Relaxed structures: ScRu4Sn6

Films of ScRu4Sn6 with (001) faces were cut to different thicknesses. Each has the bulk's composition, and bare surfaces. Indices refer to the conventional cell of the ordered crystal (I-42m). The in-plane lattice was held at the bulk's, and all atoms relaxed.

ScRu4Sn6 (I-42m), relaxed in r2SCAN+D3(BJ):
{"group": "I-42m", "cell": {"a": 6.787, "c": 9.755}, "sites": [["Ru", "8i", 0.1774, 0.1774, 0.5752], ["Sc", "2a", 0, 0, 0], ["Sn", "4c", 0, 0.5, 0], ["Sn", "8i", 0.1699, 0.1699, 0.2901]]}

The (001) surface of ScRu4Sn6 (I-42m), 4.9 Å film, relaxed in r2SCAN:
11
Lattice="6.8171 0 0 0 6.8171 0 0 0 17.1032" pbc="T T F"
Sn 5.351 1.466 6.702
Sn 1.466 5.351 6.702
Ru 1.067 1.067 7.729
Ru 5.75 5.75 7.729
Sn 3.409 0 8.552
Sn 0 3.409 8.552
Sc 3.409 3.409 8.552
Ru 5.75 1.067 9.374
Ru 1.067 5.75 9.374
Sn 1.466 1.466 10.401
Sn 5.351 5.351 10.401

The (001) surface of ScRu4Sn6 (I-42m), 4.9 Å film, relaxed in PBEsol:
11
Lattice="6.7757 0 0 0 6.7757 0 0 0 17.1032" pbc="T T F"
Sn 5.306 1.469 6.699
Sn 1.469 5.306 6.699
Ru 1.055 1.055 7.735
Ru 5.72 5.72 7.735
Sn 3.388 0 8.552
Sn 0 3.388 8.552
Sc 3.388 3.388 8.552
Ru 5.72 1.055 9.368
Ru 1.055 5.72 9.368
Sn 1.469 1.469 10.404
Sn 5.306 5.306 10.404

The (001) surface of ScRu4Sn6 (I-42m), 4.9 Å film, relaxed in r2SCAN+D3(BJ):
11
Lattice="6.7865 0 0 0 6.7865 0 0 0 17.1032" pbc="T T F"
Sn 5.32 1.467 6.698
Sn 1.467 5.32 6.698
Ru 1.064 1.064 7.728
Ru 5.722 5.722 7.728
Sn 3.393 0 8.552
Sn 0 3.393 8.552
Sc 3.393 3.393 8.552
Ru 5.722 1.064 9.375
Ru 1.064 5.722 9.375
Sn 1.467 1.467 10.405
Sn 5.32 5.32 10.405

The (001) surface of ScRu4Sn6 (I-42m), 9.8 Å film, relaxed in r2SCAN:
22
Lattice="6.8171 0 0 0 6.8171 0 0 0 21.9846" pbc="T T F"
Sn 5.711 1.106 6.533
Sn 1.106 5.711 6.533
Ru 1.31 1.31 7.848
Ru 5.507 5.507 7.848
Sn 3.409 0 8.511
Sn 0 3.409 8.511
Sc 3.409 3.409 8.757
Ru 5.689 1.129 9.299
Ru 1.129 5.689 9.299
Sn 1.24 1.24 10.558
Sn 5.577 5.577 10.558
Sn 4.648 2.169 11.427
Sn 2.169 4.648 11.427
Ru 2.28 2.28 12.686
Ru 4.537 4.537 12.686
Sc 0 0 13.227
Sn 3.409 0 13.473
Sn 0 3.409 13.473
Ru 4.718 2.099 14.137
Ru 2.099 4.718 14.137
Sn 2.302 2.302 15.452
Sn 4.515 4.515 15.452

The (001) surface of ScRu4Sn6 (I-42m), 9.8 Å film, relaxed in PBEsol:
22
Lattice="6.7757 0 0 0 6.7757 0 0 0 21.9846" pbc="T T F"
Sn 5.668 1.108 6.554
Sn 1.108 5.668 6.554
Ru 1.305 1.305 7.852
Ru 5.471 5.471 7.852
Sn 3.388 0 8.536
Sn 0 3.388 8.536
Sc 3.388 3.388 8.746
Ru 5.669 1.107 9.301
Ru 1.107 5.669 9.301
Sn 1.243 1.243 10.571
Sn 5.533 5.533 10.571
Sn 4.631 2.145 11.414
Sn 2.145 4.631 11.414
Ru 2.281 2.281 12.684
Ru 4.494 4.494 12.684
Sc 0 0 13.239
Sn 3.388 0 13.449
Sn 0 3.388 13.449
Ru 4.693 2.083 14.133
Ru 2.083 4.693 14.133
Sn 2.28 2.28 15.43
Sn 4.496 4.496 15.43

The (001) surface of ScRu4Sn6 (I-42m), 9.8 Å film, relaxed in r2SCAN+D3(BJ):
22
Lattice="6.7865 0 0 0 6.7865 0 0 0 21.9846" pbc="T T F"
Sn 5.673 1.114 6.54
Sn 1.114 5.673 6.54
Ru 1.308 1.308 7.844
Ru 5.479 5.479 7.844
Sn 3.393 0 8.526
Sn 0 3.393 8.526
Sc 3.393 3.393 8.758
Ru 5.669 1.118 9.304
Ru 1.118 5.669 9.304
Sn 1.24 1.24 10.56
Sn 5.546 5.546 10.56
Sn 4.633 2.153 11.425
Sn 2.153 4.633 11.425
Ru 2.275 2.275 12.681
Ru 4.511 4.511 12.681
Sc 0 0 13.226
Sn 3.393 0 13.458
Sn 0 3.393 13.458
Ru 4.701 2.086 14.141
Ru 2.086 4.701 14.141
Sn 2.279 2.279 15.445
Sn 4.507 4.507 15.445

The (001) surface of ScRu4Sn6 (I-42m), 14.6 Å film, relaxed in r2SCAN+D3(BJ):
33
Lattice="6.7865 0 0 0 6.7865 0 0 0 26.866" pbc="T T F"
Sn 5.671 1.116 6.529
Sn 1.116 5.671 6.529
Ru 1.286 1.286 7.846
Ru 5.5 5.5 7.846
Sn 3.393 0 8.55
Sn 0 3.393 8.55
Sc 3.393 3.393 8.778
Ru 5.625 1.161 9.287
Ru 1.161 5.625 9.287
Sn 1.174 1.174 10.589
Sn 5.612 5.612 10.589
Sn 4.592 2.194 11.427
Sn 2.194 4.592 11.427
Ru 2.203 2.203 12.682
Ru 4.583 4.583 12.682
Sc 0 0 13.433
Sn 3.393 0 13.433
Sn 0 3.393 13.433
Ru 4.583 2.203 14.184
Ru 2.203 4.583 14.184
Sn 2.194 2.194 15.439
Sn 4.592 4.592 15.439
Sn 5.612 1.174 16.277
Sn 1.174 5.612 16.277
Ru 1.161 1.161 17.579
Ru 5.625 5.625 17.579
Sc 3.393 3.393 18.088
Sn 3.393 0 18.316
Sn 0 3.393 18.316
Ru 5.5 1.286 19.02
Ru 1.286 5.5 19.02
Sn 1.116 1.116 20.337
Sn 5.671 5.671 20.337
